Relaxed structures: RuB2

The amount of Si in RuB2 was varied, by putting it in place of one Ru atom in cells of 48, 24 and 12 atoms. In each cell the atoms and the lattice relaxed.

RuB2 (Pmmn), relaxed in LDA (GPAW):
{"group": "Pmmn", "origin": 2, "cell": {"a": 2.828, "b": 4.593, "c": 3.996}, "sites": [["B", "4e", 0.25, 0.054, 0.637], ["Ru", "2a", 0.25, 0.25, 0.1508]]}

RuB2 (Pmmn), relaxed in rSCAN (VASP):
{"group": "Pmmn", "origin": 2, "cell": {"a": 2.866, "b": 4.641, "c": 4.039}, "sites": [["B", "4e", 0.25, 0.0543, 0.6371], ["Ru", "2a", 0.25, 0.25, 0.1528]]}

RuB2 (Pmmn), relaxed in HSE12 (our DFT code):
{"group": "Pmmn", "origin": 2, "cell": {"a": 2.839, "b": 4.613, "c": 4.02}, "sites": [["B", "4e", 0.25, 0.0532, 0.6393], ["Ru", "2a", 0.25, 0.25, 0.1536]]}

Si substituting for Ru in RuB2 (Pmmn), 6.25% Si, relaxed in r2SCAN (our DFT code):
{"group": "Imm2", "cell": {"a": 9.287, "b": 11.48, "c": 8.037}, "sites": [["B", "4c", 0.0951, 0.5, 0.0757], ["B", "4c", 0.0965, 0.5, 0.5565], ["B", "4c", 0.0976, 0, 0.5679], ["B", "4c", 0.098, 0, 0.0689], ["B", "8e", 0.0979, 0.251, 0.5678], ["B", "8e", 0.0985, 0.2508, 0.0688], ["B", "8e", 0.1521, 0.3767, 0.9331], ["B", "8e", 0.1523, 0.1255, 0.9313], ["B", "8e", 0.1525, 0.1247, 0.4306], ["B", "8e", 0.1526, 0.3771, 0.4324], ["Ru", "2a", 0, 0, 0.3256], ["Ru", "2a", 0, 0, 0.8264], ["Ru", "2b", 0, 0.5, 0.8273], ["Ru", "4d", 0, 0.25, 0.326], ["Ru", "4d", 0, 0.2512, 0.8267], ["Ru", "8e", 0.2479, 0.125, 0.1743], ["Ru", "8e", 0.2482, 0.1252, 0.6759], ["Si", "2b", 0, 0.5, 0.321]]}

Si substituting for Ru in RuB2 (Pmmn), 6.25% Si, relaxed in PBEsol (our DFT code):
{"group": "Imm2", "cell": {"a": 9.253, "b": 11.405, "c": 8.012}, "sites": [["B", "4c", 0.0954, 0.5, 0.0744], ["B", "4c", 0.0968, 0.5, 0.5577], ["B", "4c", 0.0978, 0, 0.5679], ["B", "4c", 0.0981, 0, 0.0688], ["B", "8e", 0.098, 0.2509, 0.568], ["B", "8e", 0.0985, 0.2508, 0.0689], ["B", "8e", 0.1519, 0.3766, 0.9329], ["B", "8e", 0.1522, 0.1255, 0.9314], ["B", "8e", 0.1523, 0.1248, 0.4307], ["B", "8e", 0.1525, 0.377, 0.4324], ["Ru", "2a", 0, 0, 0.3246], ["Ru", "2a", 0, 0, 0.8254], ["Ru", "2b", 0, 0.5, 0.8254], ["Ru", "4d", 0, 0.25, 0.3254], ["Ru", "4d", 0, 0.2509, 0.8258], ["Ru", "8e", 0.2482, 0.1248, 0.1753], ["Ru", "8e", 0.2483, 0.1252, 0.6768], ["Si", "2b", 0, 0.5, 0.3191]]}

Si substituting for Ru in RuB2 (Pmmn), 6.25% Si, relaxed in HSE06 (our DFT code):
{"group": "Imm2", "cell": {"a": 9.243, "b": 11.386, "c": 8.009}, "sites": [["B", "4c", 0.0949, 0.5, 0.0756], ["B", "4c", 0.0971, 0.5, 0.5582], ["B", "4c", 0.0977, 0, 0.5686], ["B", "4c", 0.0983, 0, 0.0697], ["B", "8e", 0.0983, 0.2509, 0.5685], ["B", "8e", 0.0989, 0.2507, 0.0696], ["B", "8e", 0.1518, 0.3767, 0.9321], ["B", "8e", 0.1521, 0.1254, 0.9306], ["B", "8e", 0.1521, 0.1247, 0.4299], ["B", "8e", 0.1528, 0.3772, 0.4323], ["Ru", "2a", 0, 0, 0.3253], ["Ru", "2a", 0, 0, 0.8268], ["Ru", "2b", 0, 0.5, 0.8264], ["Ru", "4d", 0, 0.2505, 0.3259], ["Ru", "4d", 0, 0.2509, 0.8269], ["Ru", "8e", 0.2479, 0.1249, 0.1741], ["Ru", "8e", 0.2487, 0.1251, 0.6757], ["Si", "2b", 0, 0.5, 0.32]]}

Si substituting for Ru in RuB2 (Pmmn), 6.25% Si, relaxed in HSE12 (our DFT code):
{"group": "Imm2", "cell": {"a": 9.229, "b": 11.361, "c": 8.002}, "sites": [["B", "4c", 0.0948, 0.5, 0.5758], ["B", "4c", 0.0972, 0.5, 0.0586], ["B", "4c", 0.0976, 0, 0.0687], ["B", "4c", 0.0983, 0, 0.57], ["B", "8e", 0.0984, 0.2508, 0.0686], ["B", "8e", 0.099, 0.2507, 0.5698], ["B", "8e", 0.1518, 0.3768, 0.4319], ["B", "8e", 0.1521, 0.1247, 0.9297], ["B", "8e", 0.1521, 0.1253, 0.4305], ["B", "8e", 0.1528, 0.3773, 0.9321], ["Ru", "2a", 0, 0, 0.3271], ["Ru", "2a", 0, 0, 0.8254], ["Ru", "2b", 0, 0.5, 0.3264], ["Ru", "4d", 0, 0.2507, 0.327], ["Ru", "4d", 0, 0.2507, 0.8259], ["Ru", "8e", 0.248, 0.1248, 0.674], ["Ru", "8e", 0.2489, 0.1252, 0.1756], ["Si", "2b", 0, 0.5, 0.8199]]}

Si substituting for Ru in RuB2 (Pmmn), 12.5% Si, relaxed in r2SCAN (our DFT code):
{"group": "Fmm2", "cell": {"a": 9.263, "b": 11.526, "c": 8.0}, "sites": [["B", "8d", 0.0947, 0, 0.702], ["B", "8d", 0.0956, 0, 0.1813], ["B", "16e", 0.0988, 0.2499, 0.6919], ["B", "16e", 0.1521, 0.123, 0.0571], ["B", "16e", 0.1526, 0.1231, 0.5578], ["Ru", "4a", 0, 0, 0.4532], ["Ru", "8c", 0, 0.2461, 0.4499], ["Ru", "16e", 0.2486, 0.1261, 0.8017], ["Si", "4a", 0, 0, 0.9465]]}

Si substituting for Ru in RuB2 (Pmmn), 12.5% Si, relaxed in PBEsol (our DFT code):
{"group": "Fmm2", "cell": {"a": 9.23, "b": 11.448, "c": 7.977}, "sites": [["B", "8d", 0.095, 0, 0.7005], ["B", "8d", 0.0961, 0, 0.1825], ["B", "16e", 0.0986, 0.2497, 0.6923], ["B", "16e", 0.1518, 0.1233, 0.0573], ["B", "16e", 0.1525, 0.1232, 0.5576], ["Ru", "4a", 0, 0, 0.4512], ["Ru", "8c", 0, 0.2465, 0.4495], ["Ru", "16e", 0.2489, 0.1256, 0.8026], ["Si", "4a", 0, 0, 0.9446]]}

Si substituting for Ru in RuB2 (Pmmn), 12.5% Si, relaxed in HSE06 (our DFT code):
{"group": "Fmm2", "cell": {"a": 9.205, "b": 11.458, "c": 7.968}, "sites": [["B", "8d", 0.0948, 0, 0.7022], ["B", "8d", 0.0959, 0, 0.182], ["B", "16e", 0.0995, 0.25, 0.6923], ["B", "16e", 0.152, 0.123, 0.0569], ["B", "16e", 0.1522, 0.1227, 0.5573], ["Ru", "4a", 0, 0, 0.4527], ["Ru", "8c", 0, 0.2457, 0.4495], ["Ru", "16e", 0.2482, 0.1261, 0.8018], ["Si", "4a", 0, 0, 0.9462]]}

Si substituting for Ru in RuB2 (Pmmn), 12.5% Si, relaxed in HSE12 (our DFT code):
{"group": "Fmm2", "cell": {"a": 9.186, "b": 11.446, "c": 7.958}, "sites": [["B", "8d", 0.0947, 0, 0.7025], ["B", "8d", 0.0959, 0, 0.182], ["B", "16e", 0.0998, 0.25, 0.1922], ["B", "16e", 0.1519, 0.1229, 0.0569], ["B", "16e", 0.1521, 0.1226, 0.5573], ["Ru", "4a", 0, 0, 0.4528], ["Ru", "8c", 0, 0.2455, 0.4493], ["Ru", "16e", 0.2481, 0.1263, 0.8019], ["Si", "4a", 0, 0, 0.9465]]}

Si substituting for Ru in RuB2 (Pmmn), 25% Si, relaxed in r2SCAN (our DFT code):
{"group": "Fmm2", "cell": {"a": 5.742, "b": 9.275, "c": 7.954}, "sites": [["B", "8c", 0, 0.0962, 0.1779], ["B", "8c", 0, 0.0967, 0.6917], ["B", "16e", 0.2491, 0.1536, 0.8168], ["Ru", "4a", 0, 0, 0.4236], ["Ru", "8b", 0.25, 0.25, 0.0705], ["Si", "4a", 0, 0, 0.9289]]}

Si substituting for Ru in RuB2 (Pmmn), 25% Si, relaxed in PBEsol (our DFT code):
{"group": "Fmm2", "cell": {"a": 5.702, "b": 9.238, "c": 7.943}, "sites": [["B", "8c", 0, 0.0965, 0.1786], ["B", "8c", 0, 0.0969, 0.6908], ["B", "16e", 0.2493, 0.1535, 0.8167], ["Ru", "4a", 0, 0, 0.4248], ["Ru", "8b", 0.25, 0.25, 0.0696], ["Si", "4a", 0, 0, 0.9305]]}

Si substituting for Ru in RuB2 (Pmmn), 25% Si, relaxed in LDA (GPAW):
{"group": "Fmm2", "cell": {"a": 5.661, "b": 9.172, "c": 7.89}, "sites": [["B", "8c", 0, 0.0964, 0.1788], ["B", "8c", 0, 0.0968, 0.691], ["B", "16e", 0.2493, 0.1536, 0.8164], ["Ru", "4a", 0, 0, 0.4251], ["Ru", "8b", 0.25, 0.25, 0.0695], ["Si", "4a", 0, 0, 0.9306]]}

Si substituting for Ru in RuB2 (Pmmn), 25% Si, relaxed in rSCAN (VASP):
{"group": "Fmm2", "cell": {"a": 5.739, "b": 9.267, "c": 7.953}, "sites": [["B", "8c", 0, 0.0961, 0.178], ["B", "8c", 0, 0.0965, 0.6921], ["B", "16e", 0.2489, 0.1538, 0.8166], ["Ru", "4a", 0, 0, 0.4239], ["Ru", "8b", 0.25, 0.25, 0.0702], ["Si", "4a", 0, 0, 0.929]]}

Si substituting for Ru in RuB2 (Pmmn), 25% Si, relaxed in HSE06 (our DFT code):
{"group": "Fmm2", "cell": {"a": 5.71, "b": 9.217, "c": 7.927}, "sites": [["B", "8c", 0, 0.0964, 0.1784], ["B", "8c", 0, 0.0979, 0.6906], ["B", "16e", 0.2497, 0.1537, 0.8168], ["Ru", "4a", 0, 0, 0.4251], ["Ru", "8b", 0.25, 0.25, 0.0702], ["Si", "4a", 0, 0, 0.9293]]}

Si substituting for Ru in RuB2 (Pmmn), 25% Si, relaxed in HSE12 (our DFT code):
{"group": "Fmm2", "cell": {"a": 5.707, "b": 9.194, "c": 7.912}, "sites": [["B", "8c", 0, 0.0964, 0.1784], ["B", "8c", 0, 0.0985, 0.6906], ["B", "16e", 0.2499, 0.1535, 0.8168], ["Ru", "4a", 0, 0, 0.4259], ["Ru", "8b", 0.25, 0.25, 0.07], ["Si", "4a", 0, 0, 0.9291]]}
